Relaxed structures: Zr5Ti5Ge6

In Zr5Ti5Ge6, one Ge atom in 12 (site 1 of 4) was replaced by Al or As. All runs used one cell of 32 atoms, in which the atoms and the lattice relaxed.

Zr5Ti5Ge6 (Amm2), relaxed in HSE06:
{"group": "Amm2", "cell": {"a": 5.339, "b": 13.426, "c": 7.863}, "sites": [["Ge", "2a", 0, 0, 0.6506], ["Ge", "2b", 0.5, 0, 0.8541], ["Ge", "4d", 0, 0.199, 0.0561], ["Ge", "4e", 0.5, 0.1942, 0.455], ["Ti", "2b", 0.5, 0, 0.5166], ["Ti", "8f", 0.2505, 0.1672, 0.7549], ["Zr", "2a", 0, 0, 0.9988], ["Zr", "4d", 0, 0.1233, 0.379], ["Zr", "4e", 0.5, 0.1248, 0.1299]]}

Zr5Ti5Ge6 (Amm2), relaxed in HISS:
{"group": "Amm2", "cell": {"a": 5.325, "b": 13.389, "c": 7.841}, "sites": [["Ge", "2a", 0, 0, 0.6509], ["Ge", "2b", 0.5, 0, 0.8541], ["Ge", "4d", 0, 0.1991, 0.056], ["Ge", "4e", 0.5, 0.1944, 0.4552], ["Ti", "2b", 0.5, 0, 0.5162], ["Ti", "8f", 0.2506, 0.1672, 0.7547], ["Zr", "2a", 0, 0, 0.9988], ["Zr", "4d", 0, 0.1231, 0.3789], ["Zr", "4e", 0.5, 0.1246, 0.1303]]}

Al substituting for Ge (site 1 of 4) in Zr5Ti5Ge6 (Amm2), 1 in 12, relaxed in r2SCAN:
{"group": "Imm2", "cell": {"a": 10.73, "b": 13.495, "c": 7.895}, "sites": [["Al", "2a", 0, 0, 0.6555], ["Ge", "2b", 0, 0.5, 0.1494], ["Ge", "4c", 0.2446, 0, 0.8508], ["Ge", "4d", 0, 0.1991, 0.0567], ["Ge", "4d", 0, 0.3016, 0.5562], ["Ge", "8e", 0.2498, 0.1932, 0.4549], ["Ti", "4c", 0.2497, 0.5, 0.0135], ["Ti", "8e", 0.1247, 0.3328, 0.2554], ["Ti", "8e", 0.1257, 0.1693, 0.7561], ["Zr", "2a", 0, 0, 0.0051], ["Zr", "2b", 0, 0.5, 0.4973], ["Zr", "4d", 0, 0.1228, 0.3788], ["Zr", "4d", 0, 0.3768, 0.8787], ["Zr", "8e", 0.2492, 0.3753, 0.6291]]}

Al substituting for Ge (site 1 of 4) in Zr5Ti5Ge6 (Amm2), 1 in 12, relaxed in PBEsol:
{"group": "Imm2", "cell": {"a": 10.616, "b": 13.39, "c": 7.833}, "sites": [["Al", "2a", 0, 0, 0.344], ["Ge", "2b", 0, 0.5, 0.8495], ["Ge", "4c", 0.245, 0, 0.15], ["Ge", "4d", 0, 0.1997, 0.944], ["Ge", "4d", 0, 0.301, 0.4444], ["Ge", "8e", 0.2496, 0.1937, 0.5445], ["Ti", "4c", 0.2489, 0.5, 0.9882], ["Ti", "8e", 0.1248, 0.3328, 0.7446], ["Ti", "8e", 0.1257, 0.1696, 0.2435], ["Zr", "2a", 0, 0, 0.9931], ["Zr", "2b", 0, 0.5, 0.5011], ["Zr", "4d", 0, 0.1224, 0.6224], ["Zr", "4d", 0, 0.3775, 0.1219], ["Zr", "8e", 0.2493, 0.3759, 0.3703]]}

Al substituting for Ge (site 1 of 4) in Zr5Ti5Ge6 (Amm2), 1 in 12, relaxed in HSE06:
{"group": "Imm2", "cell": {"a": 10.688, "b": 13.453, "c": 7.872}, "sites": [["Al", "2a", 0, 0, 0.3452], ["Ge", "2b", 0, 0.5, 0.8502], ["Ge", "4c", 0.2453, 0, 0.1487], ["Ge", "4d", 0, 0.1992, 0.9437], ["Ge", "4d", 0, 0.3013, 0.444], ["Ge", "8e", 0.2498, 0.1937, 0.5448], ["Ti", "4c", 0.2495, 0.5, 0.9868], ["Ti", "8e", 0.1246, 0.3328, 0.7445], ["Ti", "8e", 0.1259, 0.1691, 0.2438], ["Zr", "2a", 0, 0, 0.9963], ["Zr", "2b", 0, 0.5, 0.5025], ["Zr", "4d", 0, 0.1228, 0.6216], ["Zr", "4d", 0, 0.3767, 0.1213], ["Zr", "8e", 0.2492, 0.3752, 0.3705]]}

Al substituting for Ge (site 1 of 4) in Zr5Ti5Ge6 (Amm2), 1 in 12, relaxed in HISS:
{"group": "Imm2", "cell": {"a": 10.66, "b": 13.415, "c": 7.852}, "sites": [["Al", "2a", 0, 0, 0.345], ["Ge", "2b", 0, 0.5, 0.85], ["Ge", "4c", 0.2451, 0, 0.1486], ["Ge", "4d", 0, 0.1993, 0.9438], ["Ge", "4d", 0, 0.3012, 0.4441], ["Ge", "8e", 0.2499, 0.1938, 0.5447], ["Ti", "4c", 0.2498, 0.5, 0.987], ["Ti", "8e", 0.1246, 0.3328, 0.7445], ["Ti", "8e", 0.126, 0.169, 0.244], ["Zr", "2a", 0, 0, 0.9966], ["Zr", "2b", 0, 0.5, 0.5026], ["Zr", "4d", 0, 0.1226, 0.6217], ["Zr", "4d", 0, 0.3769, 0.1214], ["Zr", "8e", 0.2492, 0.3753, 0.3701]]}

As substituting for Ge (site 1 of 4) in Zr5Ti5Ge6 (Amm2), 1 in 12, relaxed in r2SCAN:
{"group": "Imm2", "cell": {"a": 10.715, "b": 13.437, "c": 7.896}, "sites": [["As", "2a", 0, 0, 0.6474], ["Ge", "2b", 0, 0.5, 0.1501], ["Ge", "4c", 0.2477, 0.5, 0.3561], ["Ge", "4d", 0, 0.199, 0.0561], ["Ge", "4d", 0, 0.301, 0.5564], ["Ge", "8e", 0.2498, 0.3061, 0.9546], ["Ti", "4c", 0.2494, 0, 0.5197], ["Ti", "8e", 0.1251, 0.1666, 0.7546], ["Ti", "8e", 0.1256, 0.3326, 0.2549], ["Zr", "2a", 0, 0, 0.9959], ["Zr", "2b", 0, 0.5, 0.4988], ["Zr", "4d", 0, 0.1234, 0.3781], ["Zr", "4d", 0, 0.377, 0.8786], ["Zr", "8e", 0.2496, 0.1247, 0.1301]]}

As substituting for Ge (site 1 of 4) in Zr5Ti5Ge6 (Amm2), 1 in 12, relaxed in PBEsol:
{"group": "Imm2", "cell": {"a": 10.601, "b": 13.329, "c": 7.832}, "sites": [["As", "2a", 0, 0, 0.3513], ["Ge", "2b", 0, 0.5, 0.8489], ["Ge", "4c", 0.2478, 0.5, 0.6452], ["Ge", "4d", 0, 0.1996, 0.9444], ["Ge", "4d", 0, 0.3004, 0.4442], ["Ge", "8e", 0.2497, 0.3055, 0.0449], ["Ti", "4c", 0.2489, 0, 0.482], ["Ti", "8e", 0.125, 0.1665, 0.2453], ["Ti", "8e", 0.1255, 0.3325, 0.7448], ["Zr", "2a", 0, 0, 0.0031], ["Zr", "2b", 0, 0.5, 0.4998], ["Zr", "4d", 0, 0.1224, 0.6224], ["Zr", "4d", 0, 0.3777, 0.1222], ["Zr", "8e", 0.2496, 0.1239, 0.8692]]}

As substituting for Ge (site 1 of 4) in Zr5Ti5Ge6 (Amm2), 1 in 12, relaxed in HSE06:
{"group": "Imm2", "cell": {"a": 10.668, "b": 13.412, "c": 7.863}, "sites": [["As", "2a", 0, 0, 0.3515], ["Ge", "2b", 0, 0.5, 0.8493], ["Ge", "4c", 0.2479, 0.5, 0.6444], ["Ge", "4d", 0, 0.1991, 0.9439], ["Ge", "4d", 0, 0.3009, 0.4439], ["Ge", "8e", 0.2498, 0.3055, 0.0452], ["Ti", "4c", 0.2494, 0, 0.4816], ["Ti", "8e", 0.1249, 0.1664, 0.2456], ["Ti", "8e", 0.1257, 0.3328, 0.7453], ["Zr", "2a", 0, 0, 0.0033], ["Zr", "2b", 0, 0.5, 0.5009], ["Zr", "4d", 0, 0.1235, 0.6213], ["Zr", "4d", 0, 0.3768, 0.1211], ["Zr", "8e", 0.2496, 0.1248, 0.8698]]}

As substituting for Ge (site 1 of 4) in Zr5Ti5Ge6 (Amm2), 1 in 12, relaxed in HISS:
{"group": "Imm2", "cell": {"a": 10.639, "b": 13.375, "c": 7.841}, "sites": [["As", "2a", 0, 0, 0.3513], ["Ge", "2b", 0, 0.5, 0.849], ["Ge", "4c", 0.2479, 0.5, 0.6442], ["Ge", "4d", 0, 0.1992, 0.9441], ["Ge", "4d", 0, 0.3008, 0.4441], ["Ge", "8e", 0.2499, 0.3053, 0.045], ["Ti", "4c", 0.2497, 0, 0.4817], ["Ti", "8e", 0.125, 0.1663, 0.2457], ["Ti", "8e", 0.1257, 0.3328, 0.7456], ["Zr", "2a", 0, 0, 0.0032], ["Zr", "2b", 0, 0.5, 0.5011], ["Zr", "4d", 0, 0.1235, 0.6214], ["Zr", "4d", 0, 0.3769, 0.1211], ["Zr", "8e", 0.2496, 0.1247, 0.8694]]}
